Relaxed structures: NbWCN

The amount of Ta in NbWCN was varied, by putting it in place of one Nb atom in cells of 36 and 16 atoms. In each cell the atoms and the lattice relaxed.

NbWCN (P3m1), relaxed in SCAN (VASP):
{"group": "P3m1", "cell": {"a": 2.941, "c": 5.57}, "sites": [["C", "1a", 0, 0, 0.0113], ["N", "1a", 0, 0, 0.4885], ["Nb", "1b", "1/3", "2/3", 0.7547], ["W", "1c", "2/3", "1/3", 0.2456]]}

NbWCN (P3m1), relaxed in rev-vdW-DF2 (CP2K):
{"group": "P3m1", "cell": {"a": 2.954, "c": 5.575}, "sites": [["C", "1a", 0, 0, 0.0122], ["N", "1a", 0, 0, 0.4872], ["Nb", "1b", "1/3", "2/3", 0.7542], ["W", "1c", "2/3", "1/3", 0.2463]]}

Ta substituting for Nb in NbWCN (P3m1), 11.1% Ta, relaxed in PBE (VASP):
{"group": "R3m", "cell": {"a": 8.888, "c": 16.722}, "sites": [["C", "9b", 0.1108, 0.2216, 0.2257], ["C", "9b", 0.111, 0.2221, 0.5588], ["C", "9b", 0.111, 0.5555, 0.559], ["N", "9b", 0.1102, 0.2203, 0.0523], ["N", "9b", 0.111, 0.5555, 0.0522], ["N", "9b", 0.1111, 0.2221, 0.7186], ["Nb", "3a", 0, 0, 0.4737], ["Nb", "3a", 0, 0, 0.8069], ["Nb", "18c", 0.0004, 0.3337, 0.4737], ["Ta", "3a", 0, 0, 0.1409], ["W", "9b", 0.2221, 0.4442, 0.6372], ["W", "9b", 0.2221, 0.4442, 0.9711], ["W", "9b", 0.2221, 0.4443, 0.304]]}

Ta substituting for Nb in NbWCN (P3m1), 11.1% Ta, relaxed in rev-vdW-DF2 (CP2K):
{"group": "R3m", "cell": {"a": 8.858, "c": 16.722}, "sites": [["C", "9b", 0.1103, 0.2207, 0.2261], ["C", "9b", 0.111, 0.2221, 0.5595], ["C", "9b", 0.1111, 0.5555, 0.5597], ["N", "9b", 0.1095, 0.2191, 0.0519], ["N", "9b", 0.111, 0.2219, 0.7177], ["N", "9b", 0.111, 0.5555, 0.0513], ["Nb", "3a", 0, 0, 0.4736], ["Nb", "3a", 0, 0, 0.8069], ["Nb", "18c", 0.0001, 0.333, 0.8069], ["Ta", "3a", 0, 0, 0.1408], ["W", "9b", 0.2221, 0.4441, 0.9714], ["W", "9b", 0.2221, 0.4441, 0.3041], ["W", "9b", 0.2221, 0.4442, 0.6375]]}

Ta substituting for Nb in NbWCN (P3m1), 25% Ta, relaxed in PBE (VASP):
{"group": "P3m1", "cell": {"a": 5.923, "c": 5.581}, "sites": [["C", "1c", "2/3", "1/3", 0.0105], ["C", "3d", 0.1664, 0.3329, 0.01], ["N", "1c", "2/3", "1/3", 0.4888], ["N", "3d", 0.1657, 0.3313, 0.4901], ["Nb", "3d", 0.5004, 0.0009, 0.7542], ["Ta", "1a", 0, 0, 0.7558], ["W", "1b", "1/3", "2/3", 0.2453], ["W", "3d", 0.3336, 0.1668, 0.2456]]}

Ta substituting for Nb in NbWCN (P3m1), 25% Ta, relaxed in SCAN (VASP):
{"group": "P3m1", "cell": {"a": 5.875, "c": 5.575}, "sites": [["C", "1b", "1/3", "2/3", 0.0115], ["C", "3d", 0.3344, 0.1672, 0.0106], ["N", "1b", "1/3", "2/3", 0.4877], ["N", "3d", 0.336, 0.168, 0.4892], ["Nb", "3d", 0.1671, 0.3341, 0.7543], ["Ta", "1c", "2/3", "1/3", 0.7566], ["W", "1a", 0, 0, 0.2451], ["W", "3d", 0.0001, 0.5, 0.2457]]}

Ta substituting for Nb in NbWCN (P3m1), 25% Ta, relaxed in rev-vdW-DF2 (CP2K):
{"group": "P3m1", "cell": {"a": 5.902, "c": 5.574}, "sites": [["C", "1b", "1/3", "2/3", 0.0124], ["C", "3d", 0.3349, 0.1675, 0.0112], ["N", "1b", "1/3", "2/3", 0.4865], ["N", "3d", 0.3369, 0.1684, 0.4887], ["Nb", "3d", 0.1671, 0.3343, 0.7538], ["Ta", "1c", "2/3", "1/3", 0.7554], ["W", "1a", 0, 0, 0.2461], ["W", "3d", 0, 0.5, 0.2462]]}
